Relaxed structures: K2TaNbO6

Hydrostatic pressure was applied to K2TaNbO6. The atoms and the lattice relaxed at each pressure.

K2TaNbO6 (P4/mmm), at 5 GPa, relaxed in PBE (VASP):
{"group": "P4/mmm", "cell": {"a": 3.992, "c": 7.985}, "sites": [["K", "2h", 0.5, 0.5, 0.2513], ["Nb", "1b", 0, 0, 0.5], ["O", "2e", 0, 0.5, 0.5], ["O", "2f", 0, 0.5, 0], ["O", "2g", 0, 0, 0.2504], ["Ta", "1a", 0, 0, 0]]}

K2TaNbO6 (P4/mmm), at 10 GPa, relaxed in PBE (VASP):
{"group": "P4/mmm", "cell": {"a": 3.962, "c": 7.923}, "sites": [["K", "2h", 0.5, 0.5, 0.2513], ["Nb", "1b", 0, 0, 0.5], ["O", "2e", 0, 0.5, 0.5], ["O", "2f", 0, 0.5, 0], ["O", "2g", 0, 0, 0.2504], ["Ta", "1a", 0, 0, 0]]}

K2TaNbO6 (P4/mmm), at 15 GPa, relaxed in PBE (VASP):
{"group": "P4/mmm", "cell": {"a": 3.934, "c": 7.868}, "sites": [["K", "2h", 0.5, 0.5, 0.2513], ["Nb", "1b", 0, 0, 0.5], ["O", "2e", 0, 0.5, 0.5], ["O", "2f", 0, 0.5, 0], ["O", "2g", 0, 0, 0.2505], ["Ta", "1a", 0, 0, 0]]}
